Relaxed structures: Li2TaNbO6

In Li2TaNbO6, one Nb atom in 4 was replaced by Ti or W. All runs used one cell of 40 atoms, in which the atoms and the lattice relaxed.

Ti substituting for Nb in Li2TaNbO6 (R-3), 1 in 4, spin-polarized, relaxed in PBEsol (VASP):
{"group": "R-3", "cell": {"a": 10.295, "c": 13.716}, "sites": [["Li", "6c", 0, 0, 0.2911], ["Li", "18f", 0.0031, 0.5032, 0.2201], ["Nb", "9d", 0, 0.5, 0.5], ["O", "18f", 0.0018, 0.8126, 0.2484], ["O", "18f", 0.0038, 0.3135, 0.246], ["O", "18f", 0.0226, 0.8548, 0.9171], ["O", "18f", 0.0238, 0.1649, 0.4163], ["Ta", "3a", 0, 0, 0], ["Ta", "9e", 0, 0.5, 0], ["Ti", "3b", 0, 0, 0.5]]}

W substituting for Nb in Li2TaNbO6 (R-3), 1 in 4, spin-polarized, relaxed in PBEsol (VASP):
{"group": "R-3", "cell": {"a": 10.334, "c": 13.728}, "sites": [["Li", "6c", 0, 0, 0.2157], ["Li", "18f", 0.002, 0.5017, 0.7771], ["Nb", "9d", 0, 0.5, 0.5], ["O", "18f", 0.0021, 0.3113, 0.2488], ["O", "18f", 0.0037, 0.8113, 0.2472], ["O", "18f", 0.0212, 0.8575, 0.9139], ["O", "18f", 0.0257, 0.1657, 0.4204], ["Ta", "3a", 0, 0, 0], ["Ta", "9e", 0, 0.5, 0], ["W", "3b", 0, 0, 0.5]]}
